Computed properties of BiSc2GaN4 (C2/m)

This crystal was modelled from YSc2InN4 (C2/m; itself made from ScN by substitution) by replacing In by Ga, then replacing Y by Bi.

VASP relaxed the cell in PBEsol, with PBE PAW potentials (N, Sc_sv, Ga_d, Bi_d), a 520 eV cutoff, Gaussian smearing of 0.02 eV. A copy was also relaxed with the machine-learned potential PET-OMAD-S.

Computing times, on virtual CPUs of a shared server
Method | k-points | One run
PBEsol (VASP) | 8×8×5 | 3.9 min on 2 CPUs
PET-OMAD-S | n/a | under 1 s on 1 CPU
One run is the wall time to compute the 8-atom cell from scratch, at fixed geometry with those k-points, plus any analysis of its bands, orbitals and charges, which differs between methods.

A machine-learned potential finds that this structure, once disturbed, distorts and gains at least 14 meV per atom. Spin-orbit coupling is left out of the properties listed below, though the crystal holds Bi. In PBEsol, the conduction edge lies off the points of symmetry and was only roughly located, which at times puts the electron mass 10% or more off. In PBEsol, the valence edge lies off the points of symmetry and was only roughly located, which at times puts the hole mass 10% or more off.

The crystal is monoclinic (C2/m). Its primitive cell in fractional coordinates:
a, b, c = 5.625, 5.625, 5.732 Å; α, β, γ = 98.41°, 98.41°, 33.05°
N 0.8789 0.8789 0.0983
N 0.3554 0.3554 0.6342
N 0.6446 0.6446 0.3658
N 0.1211 0.1211 0.9017
Sc 0.7505 0.7505 0.7552
Sc 0.2495 0.2495 0.2448
Bi 0 0 0.5
Ga 0.5 0.5 0

Sc has 6 N at 2.14 to 2.36 Å; Ga has 6 N at 2.19 to 2.41 Å; Bi has 6 N at 2.44 to 2.47 Å.

Property | PBEsol | PET-OMAD-S
Band gap (eV) | 1.12 | n/a
Formation energy (eV/atom) | −0.742 | −0.760
Volume per atom (Å³) | 12.22 | 12.16
Bulk modulus (GPa) | n/a | 167
Harmonic-mean electron mass (m_e) | 0.885 | n/a
Harmonic-mean hole mass (m_e) | 0.48 | n/a

In PBEsol the gap is indirect; the valence edge is mainly N p; the conduction edge is mainly Sc d.

At 0 K, PET-OMAD-S finds it unstable, with imaginary vibration at the zone centre (down to 139i cm⁻¹).